Crystal record: Zn5SSe3Te (Imm2)

The starting structure is that of Zn5Se4Te (I-4m2), with 1/4 of the Se replaced by S in one ordered arrangement.

Method
The geometry is from PBEsol (Quantum ESPRESSO, 45 Ry cutoff) under symmetry constraints. Values from the machine-learned potential SevenNet-l3i5 follow a separate relaxation.

Computing times, on virtual CPUs of a shared server
Method | k-points | One run
PBEsol (Quantum ESPRESSO) | 6×6×6 | 3.4 min on 8 CPUs
SevenNet-l3i5 | n/a | under 1 s on 1 CPU
One run is the wall time to compute the 10-atom cell from scratch, at fixed geometry with those k-points, plus any analysis of its bands, orbitals and charges, which differs between methods.

Spin-orbit coupling is left out of the properties listed below, though the crystal holds Te. The formation energy's elemental references include the S8 molecule.

Properties
Property | Method and value
Band gap (eV) | PBEsol gives 1.01
Formation energy (eV/atom) | PBEsol gives −0.616, SevenNet-l3i5 gives −0.669
Volume per atom (Å³) | PBEsol gives 22.72, SevenNet-l3i5 gives 24.06
Bulk modulus (GPa) | SevenNet-l3i5 gives 57

In PBEsol the gap is direct; the valence edge is mainly Te p and Se p; the conduction edge is mainly Zn s and Se s. Local-orbital PBE in the program SIESTA disagrees on the band gap, giving 1.34 eV. The force field Stillinger-Weber disagrees on the bulk modulus, giving 77 GPa.

Stability
At 0 K, PBEsol in the program VASP finds no imaginary vibration at the zone centre.

Structure
The crystal is orthorhombic (Imm2). Its primitive cell in fractional coordinates:
a, b, c = 4.015, 4.014, 14.377 Å; α, β, γ = 98.03°, 81.97°, 90°
S 0.6449 0.8551 0.7102
Zn 0.8044 0.1956 0.3912
Zn 0.1892 0.8108 0.6216
Zn 0.6008 0.3992 0.7984
Zn 0.0022 0.9978 0.9956
Zn 0.4034 0.5966 0.1932
Se 0.0515 0.4485 0.897
Se 0.4528 0.0472 0.0944
Se 0.8539 0.6461 0.2922
Te 0.2469 0.2531 0.5062